Relaxed structures: Y2AuCuSb4

Biaxial strain was applied to Y2AuCuSb4 in the (001) plane. Positive strain is tensile. The atoms and the rest of the lattice relaxed, so that the only stress is the imposed one.

Y2AuCuSb4 (P-4m2), +1% biaxial strain in the (001) plane, relaxed in PBEsol (VASP):
{"group": "P-4m2", "cell": {"a": 4.338, "c": 9.703}, "sites": [["Au", "1d", 0, 0, 0.5], ["Cu", "1c", 0.5, 0.5, 0.5], ["Sb", "1a", 0, 0, 0], ["Sb", "1b", 0.5, 0.5, 0], ["Sb", "2g", 0, 0.5, 0.3241], ["Y", "2g", 0, 0.5, 0.7516]]}

Y2AuCuSb4 (P-4m2), +2% biaxial strain in the (001) plane, relaxed in PBEsol (VASP):
{"group": "P-4m2", "cell": {"a": 4.38, "c": 9.588}, "sites": [["Au", "1d", 0, 0, 0.5], ["Cu", "1c", 0.5, 0.5, 0.5], ["Sb", "1a", 0, 0, 0], ["Sb", "1b", 0.5, 0.5, 0], ["Sb", "2g", 0, 0.5, 0.3241], ["Y", "2g", 0, 0.5, 0.7501]]}

Y2AuCuSb4 (P-4m2), +3% biaxial strain in the (001) plane, relaxed in PBEsol (VASP):
{"group": "P-4m2", "cell": {"a": 4.423, "c": 9.478}, "sites": [["Au", "1d", 0, 0, 0.5], ["Cu", "1c", 0.5, 0.5, 0.5], ["Sb", "1a", 0, 0, 0], ["Sb", "1b", 0.5, 0.5, 0], ["Sb", "2g", 0, 0.5, 0.3242], ["Y", "2g", 0, 0.5, 0.7485]]}

Y2AuCuSb4 (P-4m2), +3% biaxial strain in the (001) plane, other dimensions held, relaxed in PBEsol (VASP):
{"group": "P-4m2", "cell": {"a": 4.423, "c": 9.833}, "sites": [["Au", "1d", 0, 0, 0.5], ["Cu", "1c", 0.5, 0.5, 0.5], ["Sb", "1a", 0, 0, 0], ["Sb", "1b", 0.5, 0.5, 0], ["Sb", "2g", 0, 0.5, 0.328], ["Y", "2g", 0, 0.5, 0.7509]]}
